Relaxed structures: HgZnC2O6

In HgZnC2O6, one Hg atom in 4 was replaced by Li, Ag or Bi. All runs used one cell of 40 atoms, in which the atoms and the lattice relaxed.

Li substituting for Hg in HgZnC2O6 (R-3), 1 in 4, spin-polarized, relaxed in PBE (VASP):
{"group": "R-3", "cell": {"a": 9.731, "c": 16.13}, "sites": [["C", "6c", 0, 0, 0.2417], ["C", "18f", 0.0044, 0.5019, 0.7562], ["Hg", "9e", 0, 0.5, 0], ["Li", "3a", 0, 0, 0], ["O", "18f", 0.0137, 0.6405, 0.7577], ["O", "18f", 0.0152, 0.1401, 0.7572], ["O", "18f", 0.028, 0.2031, 0.0876], ["O", "18f", 0.0427, 0.847, 0.5784], ["Zn", "3b", 0, 0, 0.5], ["Zn", "9d", 0, 0.5, 0.5]]}

Ag substituting for Hg in HgZnC2O6 (R-3), 1 in 4, spin-polarized, relaxed in PBE (VASP):
{"group": "R-3", "cell": {"a": 9.786, "c": 16.213}, "sites": [["Ag", "3a", 0, 0, 0], ["C", "6c", 0, 0, 0.2422], ["C", "18f", 0.0011, 0.5008, 0.757], ["Hg", "9e", 0, 0.5, 0], ["O", "18f", 0.015, 0.64, 0.7571], ["O", "18f", 0.0155, 0.1398, 0.7569], ["O", "18f", 0.0276, 0.2084, 0.0887], ["O", "18f", 0.0428, 0.8487, 0.5772], ["Zn", "3b", 0, 0, 0.5], ["Zn", "9d", 0, 0.5, 0.5]]}

Bi substituting for Hg in HgZnC2O6 (R-3), 1 in 4, relaxed in PBE (VASP):
{"group": "R-3", "cell": {"a": 9.856, "c": 16.602}, "sites": [["Bi", "3a", 0, 0, 0], ["C", "6c", 0, 0, 0.2382], ["C", "18f", 0.0008, 0.5022, 0.7586], ["Hg", "9e", 0, 0.5, 0], ["O", "18f", 0.0156, 0.1392, 0.7609], ["O", "18f", 0.0217, 0.6429, 0.7569], ["O", "18f", 0.0263, 0.2088, 0.0875], ["O", "18f", 0.0471, 0.8504, 0.5727], ["Zn", "3b", 0, 0, 0.5], ["Zn", "9d", 0, 0.5, 0.5]]}
